Relaxed structures: Sn2TiO4

In Sn2TiO4, one Ti atom in 4 was replaced by Fe or Ta. All runs used one cell of 28 atoms, in which the atoms and the lattice relaxed.

Fe substituting for Ti in Sn2TiO4 (P42/mbc), 1 in 4, spin-polarized, relaxed in r2SCAN:
{"group": "C222", "cell": {"a": 11.94, "b": 11.95, "c": 5.963}, "sites": [["Fe", "2b", 0, 0.5, 0], ["O", "4e", 0.1681, 0.5, 0], ["O", "4f", 0.1667, 0.5, 0.5], ["O", "4g", 0, 0.1648, 0], ["O", "4h", 0, 0.1641, 0.5], ["O", "8l", 0.0143, 0.3881, 0.7413], ["O", "8l", 0.1092, 0.0085, 0.2499], ["Sn", "8l", 0.0929, 0.2459, 0.2509], ["Sn", "8l", 0.2405, 0.4047, 0.7517], ["Ti", "2a", 0, 0, 0], ["Ti", "2c", 0, 0.5, 0.5], ["Ti", "2d", 0, 0, 0.5]]}

Fe substituting for Ti in Sn2TiO4 (P42/mbc), 1 in 4, spin-polarized, relaxed in PBEsol:
{"group": "C222", "cell": {"a": 11.796, "b": 11.944, "c": 5.938}, "sites": [["Fe", "2b", 0, 0.5, 0], ["O", "4e", 0.1601, 0.5, 0], ["O", "4f", 0.1666, 0.5, 0.5], ["O", "4g", 0, 0.1644, 0], ["O", "4h", 0, 0.1637, 0.5], ["O", "8l", 0.0153, 0.3883, 0.7425], ["O", "8l", 0.1104, 0.0107, 0.2495], ["Sn", "8l", 0.095, 0.2456, 0.2505], ["Sn", "8l", 0.239, 0.402, 0.752], ["Ti", "2a", 0, 0, 0], ["Ti", "2c", 0, 0.5, 0.5], ["Ti", "2d", 0, 0, 0.5]]}

Ta substituting for Ti in Sn2TiO4 (P42/mbc), 1 in 4, spin-polarized, relaxed in r2SCAN:
{"group": "C222", "cell": {"a": 12.122, "b": 12.186, "c": 5.952}, "sites": [["O", "4e", 0.1658, 0.5, 0], ["O", "4f", 0.1639, 0.5, 0.5], ["O", "4g", 0, 0.1616, 0], ["O", "4h", 0, 0.1619, 0.5], ["O", "8l", 0.0106, 0.3873, 0.7565], ["O", "8l", 0.1092, 0.0109, 0.2506], ["Sn", "8l", 0.0938, 0.2391, 0.2501], ["Sn", "8l", 0.2461, 0.4062, 0.7449], ["Ta", "2b", 0, 0.5, 0], ["Ti", "2a", 0, 0, 0], ["Ti", "2c", 0, 0.5, 0.5], ["Ti", "2d", 0, 0, 0.5]]}
